Crystal record: Sr3La3P3Te2Se (Cm)

This crystal was derived from SrLaPSe (R3m) by replacing 66.7% of the Se by Te in an ordered pattern.

r2SCAN: meta-GGA DFT (our DFT code), gave the structure
HSE06: hybrid DFT (VASP), at the r2SCAN geometry
PBEsol: plane-wave DFT (our DFT code), relaxed for itself

Computing times, on virtual CPUs of a shared AMD EPYC server
Method | k-points | One run
r2SCAN (our DFT code) | 4×4×4 | 2.3 min on 1 CPU
PBEsol (our DFT code) | 4×4×4 | 1.8 min on 1 CPU
HSE06 (VASP) | 2×2×2 | not given
One run is the wall time to compute the 12-atom cell from scratch, at fixed geometry with those k-points, plus any analysis of its bands, orbitals and charges, which differs between methods.

Spin-orbit coupling is left out of the properties listed below, though the crystal holds Te. The formation energy's elemental references include orthorhombic P.

The crystal is monoclinic (Cm). Its primitive cell in POSCAR format:
Sr3La3P3Te2Se
1.0
0.0011 7.6899 -0.0004
6.6602 -3.844 -0.0004
-2.2197 -1.2816 -7.3843
P Te Se Sr La
3 2 1 3 3
Direct
0.2478 0.2462 0.7434
0.583 0.9163 0.7432
0.9129 0.5811 0.7434
0.4214 0.0887 0.2655
0.7553 0.7547 0.2655
0.0918 0.4251 0.2746
0.9966 0.0065 0.9905
0.3205 0.6538 0.9931
0.6732 0.33 0.9905
0.854 0.1873 0.5391
0.1811 0.8406 0.5427
0.5073 0.5144 0.5427

At 0 K, r2SCAN finds no imaginary vibration at the zone centre. Its r2SCAN energy of mixing from SrLaPSe and SrLaPTe in the R3m structure is +9 meV/atom.

Property | r2SCAN | HSE06 | PBEsol
Band gap (eV) | 1.28 | 1.53 | 0.81
Formation energy (eV/atom) | −1.906 | n/a | −1.624
Volume per atom (Å³) | 31.52 | n/a | 30.18
Mean static permittivity | 18.0 | n/a | n/a
Bulk modulus (GPa) | n/a | n/a | 54

In r2SCAN the gap is indirect; the valence edge is mainly P p and Te p; the conduction edge is mainly La d and Sr d.